Relaxed structures: Zr2HfTiO8

Biaxial strain was applied to Zr2HfTiO8 in the (001) plane. Positive strain is tensile. Indices refer to the conventional cell of the ordered crystal (Immm). The atoms and the rest of the lattice relaxed, so that the only stress is the imposed one.

Zr2HfTiO8 (Immm), -1.6% biaxial strain in the (001) plane, relaxed in PBEsol (VASP):
{"group": "Immm", "cell": {"a": 6.218, "b": 6.643, "c": 6.81}, "sites": [["Hf", "2d", 0, 0.5, 0], ["O", "4g", 0, 0.1977, 0], ["O", "4h", 0, 0.2952, 0.5], ["O", "8m", 0.2383, 0, 0.3096], ["Ti", "2c", 0, 0, 0.5], ["Zr", "4e", 0.2494, 0.5, 0.5]]}

Zr2HfTiO8 (Immm), -0.8% biaxial strain in the (001) plane, relaxed in PBEsol (VASP):
{"group": "Immm", "cell": {"a": 6.269, "b": 6.697, "c": 6.79}, "sites": [["Hf", "2d", 0, 0.5, 0], ["O", "4g", 0, 0.1977, 0], ["O", "4h", 0, 0.2961, 0.5], ["O", "8m", 0.2382, 0, 0.3102], ["Ti", "2c", 0, 0, 0.5], ["Zr", "4e", 0.2496, 0.5, 0.5]]}

Zr2HfTiO8 (Immm), +0.8% biaxial strain in the (001) plane, relaxed in PBEsol (VASP):
{"group": "Immm", "cell": {"a": 6.37, "b": 6.751, "c": 6.805}, "sites": [["Hf", "2c", 0, 0, 0.5], ["O", "4i", 0, 0, 0.1979], ["O", "4j", 0, 0.5, 0.2979], ["O", "8n", 0.2379, 0.3114, 0], ["Ti", "2d", 0, 0.5, 0], ["Zr", "4e", 0.25, 0, 0]]}

Zr2HfTiO8 (Immm), +1.6% biaxial strain in the (001) plane, relaxed in PBEsol (VASP):
{"group": "Immm", "cell": {"a": 6.421, "b": 6.732, "c": 6.859}, "sites": [["Hf", "2c", 0, 0, 0.5], ["O", "4i", 0, 0, 0.198], ["O", "4j", 0, 0.5, 0.299], ["O", "8n", 0.2377, 0.3121, 0], ["Ti", "2d", 0, 0.5, 0], ["Zr", "4e", 0.2498, 0, 0]]}

Zr2HfTiO8 (Immm), +1.6% biaxial strain in the (001) plane, other dimensions held, relaxed in PBEsol (VASP):
{"group": "Immm", "cell": {"a": 6.421, "b": 6.771, "c": 6.859}, "sites": [["Hf", "2c", 0, 0, 0.5], ["O", "4i", 0, 0, 0.1978], ["O", "4j", 0, 0.5, 0.2991], ["O", "8n", 0.2378, 0.312, 0], ["Ti", "2d", 0, 0.5, 0], ["Zr", "4e", 0.2498, 0, 0]]}
